Tetragonal Ba2Ag3Se2P2 from first principles

Ba2Ag3Se2P2 was built from Ba2Ag3Se2S2 (I4/mmm) by replacing S by P.

We optimised the atoms and lattice with plane-wave r2SCAN in VASP, keeping the symmetry. For comparison we relaxed it with PBEsol (Quantum ESPRESSO) and the machine-learned potential PET-MAD-S 1.6.

Computing times, on virtual CPUs of a shared Intel Xeon server
Method | k-points | One run
r2SCAN (VASP) | 7×7×7 | not given
r2SCAN (GPAW) | 7×7×7 | 12 min on 8 CPUs
PBEsol (Quantum ESPRESSO) | 7×7×7 | not given
HSE06 (VASP) | 6×6×6 | not given
PET-MAD-S 1.6 | n/a | under 1 s on 1 CPU
One run is the wall time to compute the 9-atom cell from scratch, at fixed geometry with those k-points, plus any analysis of its bands, orbitals and charges, which differs between methods. HSE06 (VASP) takes its exact exchange from every second k-point along each axis.

A machine-learned potential finds that this structure, once disturbed, distorts and gains at least 149 meV per atom. The formation energy's elemental references include orthorhombic P. The density of states is a broadened average over interpolated bands, and can be 20% or more from the value at the Fermi level itself.

The crystal is tetragonal (I4/mmm). Its primitive cell in fractional coordinates:
a, b, c = 4.677, 4.677, 11.112 Å; α, β, γ = 102.15°, 77.85°, 90°
P 0.5 0 0
P 0 0.5 0
Se 0.1775 0.8225 0.645
Se 0.8225 0.1775 0.355
Ag 0 0 0
Ag 0.75 0.75 0.5
Ag 0.25 0.25 0.5
Ba 0.387 0.613 0.2261
Ba 0.613 0.387 0.7739

Formation energy (eV/atom): r2SCAN gives −0.683, PBEsol gives −0.560, PET-MAD-S 1.6 gives −0.708
Volume per atom (Å³): r2SCAN gives 25.79, PBEsol gives 24.59, PET-MAD-S 1.6 gives 25.89
Density of states at E_F (states/eV per atom): r2SCAN gives 0.20, PBEsol gives 0.23

It has no band gap in r2SCAN, and the states at the Fermi level are mainly P p and Ag d. It has none in HSE06 either.

At 0 K, PET-MAD-S 1.6 finds it unstable, with imaginary vibration at the zone centre (down to 116i cm⁻¹).